Relaxed structures: SnSi2Ge3

In SnSi2Ge3, one Sn atom in 4 was replaced by Al, Nb or Bi. All runs used one cell of 24 atoms, in which the atoms and the lattice relaxed.

SnSi2Ge3 (P21), relaxed in r2SCAN (VASP):
{"group": "P2_1", "cell": {"a": 5.745, "b": 5.734, "c": 9.016, "beta": 108.56}, "sites": [["Ge", "2a", 0.0651, 0.4779, 0.6566], ["Ge", "2a", 0.2219, 0, 0.0001], ["Ge", "2a", 0.4086, 0.5221, 0.3434], ["Si", "2a", 0.0845, 0.75, 0.169], ["Si", "2a", 0.2475, 0.25, 0.495], ["Sn", "2a", 0.4131, 0.75, 0.8265]]}

SnSi2Ge3 (P21), relaxed in PBEsol (VASP):
{"group": "P2_1", "cell": {"a": 5.737, "b": 5.729, "c": 8.99, "beta": 108.59}, "sites": [["Ge", "2a", 0.0649, 0.477, 0.6563], ["Ge", "2a", 0.2222, 0.0001, 0], ["Ge", "2a", 0.4086, 0.5228, 0.3437], ["Si", "2a", 0.0844, 0.75, 0.1687], ["Si", "2a", 0.2472, 0.25, 0.4943], ["Sn", "2a", 0.4128, 0.7501, 0.8258]]}

Al substituting for Sn in SnSi2Ge3 (P21), 1 in 4, relaxed in r2SCAN (VASP):
24
Lattice="5.7234 0.0014 5.6762 -5.7236 -0.0005 5.6764 2.8604 -8.5347 -0.0007" pbc="T T T"
Si 2.862 -7.059 1.417
Si 0.016 -4.249 1.401
Ge 4.284 -5.679 2.784
Ge -1.262 -0.006 2.828
Ge 1.361 -2.945 2.955
Si 2.881 -4.328 4.244
Sn 0.002 -7.053 4.256
Al 5.721 -7.052 4.257
Si 0.016 -1.443 4.273
Ge 4.186 -8.454 5.593
Ge -1.361 -2.94 5.565
Ge 4.368 -2.933 5.558
Ge 7.16 -5.675 5.729
Ge -4.457 -0.001 5.686
Ge 1.516 -5.598 5.811
Si 2.861 -7.121 7.095
Si -0.017 -4.25 7.114
Sn -2.839 -1.455 7.123
Sn 2.838 -1.449 7.067
Ge 4.206 -5.595 8.383
Ge 1.529 -8.45 8.593
Ge 1.352 -2.926 8.628
Si 2.84 -4.318 9.946
Si -0.017 -1.426 9.917

Al substituting for Sn in SnSi2Ge3 (P21), 1 in 4, relaxed in PBEsol (VASP):
24
Lattice="5.7163 0.0012 5.6687 -5.7171 -0.0008 5.6695 2.8569 -8.5123 -0.0005" pbc="T T T"
Si 2.857 -7.039 1.416
Si 0.018 -4.231 1.4
Ge 4.279 -5.662 2.776
Ge -1.265 -0.007 2.822
Ge 1.358 -2.936 2.957
Si 2.877 -4.322 4.238
Sn 0.001 -7.031 4.251
Al 5.714 -7.028 4.252
Si 0.012 -1.437 4.268
Ge 4.363 -2.927 5.546
Ge 4.18 -8.431 5.584
Ge -1.361 -2.934 5.553
Ge 7.15 -5.658 5.725
Ge -4.451 -0.002 5.683
Ge 1.517 -5.583 5.808
Si 2.857 -7.108 7.087
Si -0.019 -4.234 7.103
Sn -2.833 -1.454 7.118
Sn 2.83 -1.451 7.055
Ge 4.201 -5.579 8.365
Ge 1.529 -8.427 8.586
Ge 1.351 -2.923 8.62
Si 2.837 -4.314 9.933
Si -0.014 -1.423 9.904

Nb substituting for Sn in SnSi2Ge3 (P21), 1 in 4, spin-polarized, relaxed in r2SCAN (VASP):
24
Lattice="5.7882 -0.0021 5.6672 -5.8051 0.001 5.684 2.9007 -8.5243 -0.0034" pbc="T T T"
Si 2.895 -7.078 1.404
Ge 4.288 -5.637 2.746
Ge -1.306 -0.004 2.815
Ge 1.35 -2.94 2.971
Nb 5.781 -7.109 4.238
Si 2.894 -4.313 4.249
Sn 0.006 -7.051 4.259
Si -0.064 -1.475 4.257
Ge 4.43 -2.93 5.519
Ge 4.118 -8.476 5.583
Ge -1.414 -2.922 5.611
Ge -1.596 -8.522 5.698
Ge 7.271 -5.639 5.732
Ge 1.518 -5.59 5.805
Sn 2.889 -1.435 7.002
Si 2.891 -7.071 7.101
Si -0.007 -4.236 7.116
Si 5.784 -4.233 7.066
Sn -2.909 -1.428 7.189
Ge 4.275 -5.587 8.392
Ge 1.665 -8.476 8.61
Ge 1.401 -2.915 8.596
Si 2.884 -4.299 9.934
Si 0.047 -1.468 9.934

Nb substituting for Sn in SnSi2Ge3 (P21), 1 in 4, spin-polarized, relaxed in PBEsol (VASP):
24
Lattice="5.77 -0.0034 5.6441 -5.7935 0.0006 5.6677 2.8938 -8.5106 -0.0038" pbc="T T T"
Si 2.883 -7.063 1.391
Ge 4.294 -5.635 2.736
Ge -1.303 -0.005 2.798
Ge 1.344 -2.943 2.974
Nb 5.757 -7.116 4.213
Sn 0.009 -7.044 4.249
Si 2.892 -4.32 4.233
Si -0.084 -1.485 4.242
Ge 4.087 -8.45 5.54
Ge 4.42 -2.931 5.489
Ge -1.432 -2.915 5.607
Ge 7.218 -5.64 5.692
Ge -4.487 0.001 5.689
Ge 1.513 -5.578 5.788
Sn 2.877 -1.423 6.949
Si 5.766 -4.22 7.041
Si 2.883 -7.051 7.082
Si -0.011 -4.224 7.089
Sn -2.908 -1.411 7.197
Ge 4.268 -5.573 8.367
Ge 1.676 -8.451 8.608
Ge 1.407 -2.91 8.553
Si 2.865 -4.3 9.9
Si 0.06 -1.48 9.902

Bi substituting for Sn in SnSi2Ge3 (P21), 1 in 4, relaxed in r2SCAN (VASP):
24
Lattice="5.7909 0.0007 5.775 -5.7995 0.0025 5.7836 2.8991 -8.512 -0.0046" pbc="T T T"
Si 2.892 -7.106 1.441
Si 0.005 -4.196 1.458
Ge 4.191 -5.531 2.682
Ge -1.299 -0.004 2.893
Ge 1.369 -2.906 3.023
Sn -0.003 -7.032 4.325
Bi 5.792 -7.024 4.334
Si -2.883 -4.302 4.335
Si 2.881 -4.292 4.33
Si -0.019 -1.437 4.333
Ge -1.377 -2.922 5.646
Ge 4.423 -2.93 5.64
Ge -4.51 0.003 5.772
Ge 1.512 -5.581 5.896
Ge 1.215 -0.058 5.855
Ge 7.394 -5.521 5.978
Si 2.897 -7.039 7.223
Si -0.004 -4.201 7.211
Sn -2.91 -1.486 7.214
Sn 2.9 -1.504 7.234
Ge 4.277 -5.573 8.536
Ge -1.226 -0.047 8.605
Ge 1.367 -2.945 8.801
Si 0.009 -1.45 10.114

Bi substituting for Sn in SnSi2Ge3 (P21), 1 in 4, relaxed in PBEsol (VASP):
24
Lattice="5.7757 -0.0048 5.7624 -5.8061 0.0088 5.793 2.9056 -8.4903 -0.0106" pbc="T T T"
Si 2.896 -7.092 1.435
Si 0 -4.179 1.453
Ge 4.194 -5.512 2.68
Ge -1.303 0.001 2.9
Ge 1.365 -2.906 3.024
Sn -0.002 -7.005 4.324
Bi 5.79 -7.022 4.315
Si 2.877 -4.289 4.326
Si -0.026 -1.439 4.33
Ge -1.387 -2.918 5.646
Ge 4.412 -2.92 5.624
Ge -1.61 -8.476 5.769
Ge 1.504 -5.556 5.897
Ge 1.203 -0.057 5.855
Ge 7.374 -5.51 5.96
Si 2.888 -7.015 7.212
Si -0.011 -4.182 7.213
Sn -2.925 -1.489 7.213
Sn 2.89 -1.507 7.227
Ge 4.263 -5.555 8.525
Ge -1.237 -0.049 8.595
Ge 1.353 -2.933 8.801
Si 2.887 -4.301 10.097
Si -0.006 -1.442 10.111
